Trigonal LuY2Ni3Sb3 from first principles

The starting structure is that of YNiSb (F-43m), with 1/3 of the Y replaced by Lu in one ordered arrangement.

How was it computed?
VASP relaxed the cell in PBE, with PBE PAW potentials (Ni, Y_sv, Sb, Lu_3), a 450 eV cutoff, Gaussian smearing of 0.02 eV. A copy was also relaxed with the machine-learned potential PET-OMat-S+D3(BJ).

Computing times, on virtual CPUs of a shared server
Method | k-points | One run
PBE (VASP) | 6×6×2 | 4.7 min on 1 CPU
PET-OMat-S+D3(BJ) | n/a | under 1 s on 1 CPU
One run is the wall time to compute the 9-atom cell from scratch, at fixed geometry with those k-points, plus any analysis of its bands, orbitals and charges, which differs between methods.

The properties listed below are for a state with no moment on Ni. Spin-orbit coupling is left out of the properties listed below, though the crystal holds Sb.

Where are the atoms?
data_LuY2Ni3Sb3
_symmetry_space_group_name_H-M 'P3m1'
_symmetry_Int_Tables_number 156
_cell_length_a 4.477
_cell_length_b 4.477
_cell_length_c 10.965
_cell_angle_alpha 90
_cell_angle_beta 90
_cell_angle_gamma 120
loop_
_atom_site_label
_atom_site_fract_x
_atom_site_fract_y
_atom_site_fract_z
Ni1 0 0 0.7461
Ni2 0.6667 0.3333 0.4198
Ni3 0.3333 0.6667 0.0837
Y1 0.3333 0.6667 0.8323
Y2 0.6667 0.3333 0.1678
Sb1 0 0 0.9997
Sb2 0.6667 0.3333 0.6639
Sb3 0.3333 0.6667 0.3367
Lu1 0 0 0.5

What does the calculation predict?
Band gap (eV): PBE gives 0.25
Formation energy (eV/atom): PBE gives −0.903, PET-OMat-S+D3(BJ) gives −0.935
Volume per atom (Å³): PBE gives 21.14, PET-OMat-S+D3(BJ) gives 20.25
Bulk modulus (GPa): PBE gives 93, PET-OMat-S+D3(BJ) gives 106
Shear modulus (GPa): PBE gives 58, PET-OMat-S+D3(BJ) gives 70
Debye temperature from elasticity (K): PBE gives 324, PET-OMat-S+D3(BJ) gives 355

What is known of its stability?
At 0 K, PBE finds no imaginary vibration at the zone centre.